Relaxed structures: LaScCu4

In LaScCu4, a fraction x of the Cu atoms was replaced by Ni. Every composition used one cell of 6 atoms with 4 of these sites, and the atoms and the lattice relaxed.

LaScCu4 (P6/mmm), relaxed in PBEsol (VASP):
{"group": "P6/mmm", "cell": {"a": 4.233, "c": 6.746}, "sites": [["Cu", "4h", "1/3", "2/3", 0.3014], ["La", "1a", 0, 0, 0], ["Sc", "1b", 0, 0, 0.5]]}

LaScCu4 (P6/mmm), relaxed in BEEF-vdW (VASP):
{"group": "P6/mmm", "cell": {"a": 4.333, "c": 6.899}, "sites": [["Cu", "4h", "1/3", "2/3", 0.2994], ["La", "1a", 0, 0, 0], ["Sc", "1b", 0, 0, 0.5]]}

LaScCu3Ni (P3m1), relaxed in PBEsol (VASP):
{"group": "P3m1", "cell": {"a": 4.176, "c": 6.819}, "sites": [["Cu", "1b", "1/3", "2/3", 0.6961], ["Cu", "1c", "2/3", "1/3", 0.3], ["Cu", "1c", "2/3", "1/3", 0.6992], ["La", "1a", 0, 0, 0.0055], ["Ni", "1b", "1/3", "2/3", 0.3037], ["Sc", "1a", 0, 0, 0.4955]]}

LaScCu3Ni (P3m1), relaxed in BEEF-vdW (VASP):
{"group": "P3m1", "cell": {"a": 4.271, "c": 6.968}, "sites": [["Cu", "1b", "1/3", "2/3", 0.6977], ["Cu", "1c", "2/3", "1/3", 0.2982], ["Cu", "1c", "2/3", "1/3", 0.7012], ["La", "1a", 0, 0, 0.0063], ["Ni", "1b", "1/3", "2/3", 0.3021], ["Sc", "1a", 0, 0, 0.4945]]}

LaScCu2Ni2 (P-3m1), relaxed in PBEsol (VASP):
{"group": "P-3m1", "cell": {"a": 4.133, "c": 6.844}, "sites": [["Cu", "2d", "1/3", "2/3", 0.6967], ["La", "1a", 0, 0, 0], ["Ni", "2d", "1/3", "2/3", 0.3011], ["Sc", "1b", 0, 0, 0.5]]}

LaScCu2Ni2 (P-3m1), relaxed in BEEF-vdW (VASP):
{"group": "P-3m1", "cell": {"a": 4.226, "c": 6.979}, "sites": [["Cu", "2d", "1/3", "2/3", 0.6982], ["La", "1a", 0, 0, 0], ["Ni", "2d", "1/3", "2/3", 0.2997], ["Sc", "1b", 0, 0, 0.5]]}

LaScCuNi3 (P3m1), relaxed in PBEsol (VASP):
{"group": "P3m1", "cell": {"a": 4.058, "c": 6.976}, "sites": [["Cu", "1b", "1/3", "2/3", 0.7046], ["La", "1a", 0, 0, 0.0052], ["Ni", "1b", "1/3", "2/3", 0.2905], ["Ni", "1c", "2/3", "1/3", 0.3011], ["Ni", "1c", "2/3", "1/3", 0.7003], ["Sc", "1a", 0, 0, 0.4983]]}

LaScCuNi3 (P3m1), relaxed in BEEF-vdW (VASP):
{"group": "P3m1", "cell": {"a": 4.156, "c": 7.075}, "sites": [["Cu", "1b", "1/3", "2/3", 0.7045], ["La", "1a", 0, 0, 0.0058], ["Ni", "1b", "1/3", "2/3", 0.291], ["Ni", "1c", "2/3", "1/3", 0.3005], ["Ni", "1c", "2/3", "1/3", 0.7007], ["Sc", "1a", 0, 0, 0.4975]]}

LaScNi4 (P6/mmm), spin-polarized, relaxed in PBEsol (VASP):
{"group": "P6/mmm", "cell": {"a": 3.989, "c": 7.095}, "sites": [["La", "1a", 0, 0, 0], ["Ni", "4h", "1/3", "2/3", 0.2906], ["Sc", "1b", 0, 0, 0.5]]}

LaScNi4 (P6/mmm), spin-polarized, relaxed in BEEF-vdW (VASP):
{"group": "P6/mmm", "cell": {"a": 4.088, "c": 7.166}, "sites": [["La", "1a", 0, 0, 0], ["Ni", "4h", "1/3", "2/3", 0.2917], ["Sc", "1b", 0, 0, 0.5]]}
